Relaxed structures: ScAgTe2

In ScAgTe2, every Ag atom was replaced by Li or Na. Each began in the structure of ScAgTe2, and the atoms and the lattice relaxed within its symmetry.

ScLiTe2 (R3m), relaxed in HSE06 (VASP):
{"group": "R3m", "cell": {"a": 4.178, "c": 22.676}, "sites": [["Li", "3a", 0, 0, 0.0003], ["Sc", "3a", 0, 0, 0.144], ["Te", "3a", 0, 0, 0.3989], ["Te", "3a", 0, 0, 0.8802]]}

ScLiTe2 (R3m), relaxed in PBEsol (Quantum ESPRESSO):
{"group": "R3m", "cell": {"a": 4.12, "c": 22.612}, "sites": [["Li", "3a", 0, 0, 0.9997], ["Sc", "3a", 0, 0, 0.8563], ["Te", "3a", 0, 0, 0.1196], ["Te", "3a", 0, 0, 0.6011]]}

ScLiTe2 (R3m), relaxed in r2SCAN (VASP):
{"group": "R3m", "cell": {"a": 4.193, "c": 22.711}, "sites": [["Li", "3a", 0, 0, 0.0004], ["Sc", "3a", 0, 0, 0.144], ["Te", "3a", 0, 0, 0.3987], ["Te", "3a", 0, 0, 0.8803]]}
